Relaxed structures: WMoN2

Shear strain was applied to WMoN2 between [001] and [100]. The strain is the decrease of the right angle between them, in hundredths of a radian. Indices refer to the conventional cell of the ordered crystal (Pmm2). On the hexagonal axes of the simpler crystal in which Mo and W aren't told apart, [001] is of the type <10-10> and [100] is of the type <11-20>. Only the atoms relaxed in the strained cells.

WMoN2 (Pmm2), +1.5% shear strain between [001] and [100], relaxed in PBEsol (VASP):
{"group": "Pm", "cell": {"a": 2.845, "b": 2.855, "c": 4.933, "beta": 90.86}, "sites": [["Mo", "1b", 0.5025, 0.5, 0.4949], ["N", "1a", 0.0012, 0, 0.3297], ["N", "1a", 0.4975, 0, 0.837], ["W", "1b", 0.9988, 0.5, 0.005]]}

WMoN2 (Pmm2), +3% shear strain between [001] and [100], relaxed in PBEsol (VASP):
{"group": "Pm", "cell": {"a": 2.846, "b": 2.855, "c": 4.934, "beta": 91.72}, "sites": [["Mo", "1b", 0.5051, 0.5, 0.4948], ["N", "1a", 0.0024, 0, 0.3297], ["N", "1a", 0.495, 0, 0.8369], ["W", "1b", 0.9976, 0.5, 0.0052]]}

WMoN2 (Pmm2), +4.5% shear strain between [001] and [100], relaxed in PBEsol (VASP):
{"group": "Pm", "cell": {"a": 2.846, "b": 2.855, "c": 4.934, "beta": 92.58}, "sites": [["Mo", "1b", 0.5081, 0.5, 0.4945], ["N", "1a", 0.0036, 0, 0.3297], ["N", "1a", 0.4923, 0, 0.8368], ["W", "1b", 0.9959, 0.5, 0.0056]]}
